Computed properties of Co2Pd5AuNi6 (C2)

Co2Pd5AuNi6 was modelled from CoPd3Ni3 (Imm2; itself made from Ni by substitution) by replacing 16.7% of the Pd by Au in an ordered pattern.

PBEsol: plane-wave DFT, gave the structure
HSE06: hybrid DFT, at the PBEsol geometry
PET-OMat-S: machine-learned potential, relaxed for itself

Computing times, on virtual CPUs of a shared AMD EPYC server
Method | k-points | One run
PBEsol | 7×7×7 | 4.8 min on 2 CPUs
r2SCAN | 7×7×7 | 3.2 min on 4 CPUs
HSE06 | 7×7×7 | 16 min on 16 CPUs
PET-OMat-S | n/a | under 1 s on 1 CPU
One run is the wall time to compute the 14-atom cell from scratch, at fixed geometry with those k-points, plus any analysis of its bands, orbitals and charges, which differs between methods.

HSE06 tends to make a metal's bands too wide and its moments too large, so a GGA is often nearer to measurement. Bulk Co2Pd5AuNi6 was computed with parallel spins. At its relaxed geometry under PBEsol, the lower of two antiparallel starts ends within 15 meV per magnetic atom, so the true order is left open.

data_Co2Pd5AuNi6
_symmetry_space_group_name_H-M 'C2'
_symmetry_Int_Tables_number 5
_cell_length_a 4.408
_cell_length_b 18.797
_cell_length_c 4.408
_cell_angle_alpha 90
_cell_angle_beta 106.25
_cell_angle_gamma 90
loop_
_atom_site_label
_atom_site_fract_x
_atom_site_fract_y
_atom_site_fract_z
Co1 0 0.7737 0.5
Co2 0 0.2742 0
Ni1 0 0.0073 0
Ni2 0 0.5073 0.5
Ni3 0 0.7127 0
Ni4 0 0.2132 0.5
Ni5 0 0.6489 0.5
Ni6 0 0.1491 0
Au1 0 0.9325 0.5
Pd1 0 0.4325 0
Pd2 0 0.8462 0
Pd3 0 0.3463 0.5
Pd4 0 0.5775 0
Pd5 0 0.0786 0.5

Method | Formation energy (eV/atom) | Spin moment per atom (μB) | Volume per atom (Å³) | Bulk modulus (GPa)
PBEsol | 0.050 | 0.66 | 12.52 | n/a
HSE06 | n/a | 0.78 | n/a | n/a
PET-OMat-S | 0.036 | n/a | 13.07 | 173

It has no band gap in PBEsol, and the states at the Fermi level are mainly Ni d and Pd d. It has none in HSE06 either.

At 0 K, PET-OMat-S finds no imaginary vibration in a supercell of 56 atoms. In PBEsol it is unstable against its elements.